Relaxed structures: BaCaNb2O6

In BaCaNb2O6, a fraction x of the Ca atoms was replaced by Pb. Every composition used one cell of 20 atoms with 2 of these sites, and the atoms and the lattice relaxed.

BaPbNb2O6 (P4/mmm), relaxed in PBEsol:
{"group": "P4/mmm", "cell": {"a": 4.057, "c": 8.108}, "sites": [["Ba", "1b", 0, 0, 0.5], ["Nb", "2h", 0.5, 0.5, 0.2488], ["O", "1c", 0.5, 0.5, 0], ["O", "1d", 0.5, 0.5, 0.5], ["O", "4i", 0, 0.5, 0.2483], ["Pb", "1a", 0, 0, 0]]}
